Relaxed structures: Au3Cd

In Au3Cd, every Au atom was replaced by Mg, Cu or Zn. Each began in the structure of Au3Cd, and the atoms and the lattice relaxed within its symmetry.

Au3Cd (Pm-3m), relaxed in r2SCAN (our DFT code):
{"group": "Pm-3m", "cell": {"a": 4.163}, "sites": [["Au", "3c", 0, 0.5, 0.5], ["Cd", "1a", 0, 0, 0]]}

Au3Cd (Pm-3m), relaxed in optB88-vdW (VASP):
{"group": "Pm-3m", "cell": {"a": 4.203}, "sites": [["Au", "3c", 0, 0.5, 0.5], ["Cd", "1a", 0, 0, 0]]}

Au3Cd (Pm-3m), relaxed in MS-B86bl (VASP):
{"group": "Pm-3m", "cell": {"a": 4.139}, "sites": [["Au", "3c", 0, 0.5, 0.5], ["Cd", "1a", 0, 0, 0]]}

Au3Cd (Pm-3m), relaxed in r2SCAN+rVV10+SOC (our DFT code):
{"group": "Pm-3m", "cell": {"a": 4.126}, "sites": [["Au", "3c", 0, 0.5, 0.5], ["Cd", "1a", 0, 0, 0]]}

Mg3Cd (Pm-3m), relaxed in r2SCAN (our DFT code):
{"group": "Pm-3m", "cell": {"a": 4.421}, "sites": [["Cd", "1a", 0, 0, 0], ["Mg", "3c", 0, 0.5, 0.5]]}

Mg3Cd (Pm-3m), relaxed in optB88-vdW (VASP):
{"group": "Pm-3m", "cell": {"a": 4.433}, "sites": [["Cd", "1a", 0, 0, 0], ["Mg", "3c", 0, 0.5, 0.5]]}

Mg3Cd (Pm-3m), relaxed in MS-B86bl (VASP):
{"group": "Pm-3m", "cell": {"a": 4.461}, "sites": [["Cd", "1a", 0, 0, 0], ["Mg", "3c", 0, 0.5, 0.5]]}

Mg3Cd (Pm-3m), relaxed in r2SCAN+rVV10+SOC (our DFT code):
{"group": "Pm-3m", "cell": {"a": 4.405}, "sites": [["Cd", "1a", 0, 0, 0], ["Mg", "3c", 0, 0.5, 0.5]]}

Cu3Cd (Pm-3m), relaxed in r2SCAN (our DFT code):
{"group": "Pm-3m", "cell": {"a": 3.785}, "sites": [["Cd", "1a", 0, 0, 0], ["Cu", "3c", 0, 0.5, 0.5]]}

Cu3Cd (Pm-3m), relaxed in PBEsol (our DFT code):
{"group": "Pm-3m", "cell": {"a": 3.763}, "sites": [["Cd", "1a", 0, 0, 0], ["Cu", "3c", 0, 0.5, 0.5]]}

Cu3Cd (Pm-3m), relaxed in optB88-vdW (VASP):
{"group": "Pm-3m", "cell": {"a": 3.84}, "sites": [["Cd", "1a", 0, 0, 0], ["Cu", "3c", 0, 0.5, 0.5]]}

Cu3Cd (Pm-3m), relaxed in MS-B86bl (VASP):
{"group": "Pm-3m", "cell": {"a": 3.779}, "sites": [["Cd", "1a", 0, 0, 0], ["Cu", "3c", 0, 0.5, 0.5]]}

Cu3Cd (Pm-3m), relaxed in r2SCAN+rVV10+SOC (our DFT code):
{"group": "Pm-3m", "cell": {"a": 3.765}, "sites": [["Cd", "1a", 0, 0, 0], ["Cu", "3c", 0, 0.5, 0.5]]}

Zn3Cd (Pm-3m), unstable to distortion according to a learned potential, relaxed in r2SCAN (our DFT code):
{"group": "Pm-3m", "cell": {"a": 4.022}, "sites": [["Cd", "1a", 0, 0, 0], ["Zn", "3c", 0, 0.5, 0.5]]}

Zn3Cd (Pm-3m), unstable to distortion according to a learned potential, relaxed in PBEsol (our DFT code):
{"group": "Pm-3m", "cell": {"a": 3.997}, "sites": [["Cd", "1a", 0, 0, 0], ["Zn", "3c", 0, 0.5, 0.5]]}

Zn3Cd (Pm-3m), unstable to distortion according to a learned potential, relaxed in optB88-vdW (VASP):
{"group": "Pm-3m", "cell": {"a": 4.112}, "sites": [["Cd", "1a", 0, 0, 0], ["Zn", "3c", 0, 0.5, 0.5]]}

Zn3Cd (Pm-3m), unstable to distortion according to a learned potential, relaxed in MS-B86bl (VASP):
{"group": "Pm-3m", "cell": {"a": 4.052}, "sites": [["Cd", "1a", 0, 0, 0], ["Zn", "3c", 0, 0.5, 0.5]]}

Zn3Cd (Pm-3m), unstable to distortion according to a learned potential, relaxed in r2SCAN+rVV10+SOC (our DFT code):
{"group": "Pm-3m", "cell": {"a": 3.996}, "sites": [["Cd", "1a", 0, 0, 0], ["Zn", "3c", 0, 0.5, 0.5]]}

Cu3Cd (Pm-3m), held on the lattice of Au3Cd, relaxed in r2SCAN (our DFT code):
{"group": "Pm-3m", "cell": {"a": 4.163}, "sites": [["Cd", "1a", 0, 0, 0], ["Cu", "3c", 0, 0.5, 0.5]]}

Cu3Cd (Pm-3m), held on the lattice of Au3Cd, relaxed in PBEsol (our DFT code):
{"group": "Pm-3m", "cell": {"a": 4.122}, "sites": [["Cd", "1a", 0, 0, 0], ["Cu", "3c", 0, 0.5, 0.5]]}

Cu3Cd (Pm-3m), held on the lattice of Au3Cd, relaxed in optB88-vdW (VASP):
{"group": "Pm-3m", "cell": {"a": 4.203}, "sites": [["Cd", "1a", 0, 0, 0], ["Cu", "3c", 0, 0.5, 0.5]]}

Cu3Cd (Pm-3m), held on the lattice of Au3Cd, relaxed in MS-B86bl (VASP):
{"group": "Pm-3m", "cell": {"a": 4.138}, "sites": [["Cd", "1a", 0, 0, 0], ["Cu", "3c", 0, 0.5, 0.5]]}

Cu3Cd (Pm-3m), held on the lattice of Au3Cd, relaxed in r2SCAN+rVV10+SOC (our DFT code):
{"group": "Pm-3m", "cell": {"a": 4.126}, "sites": [["Cd", "1a", 0, 0, 0], ["Cu", "3c", 0, 0.5, 0.5]]}
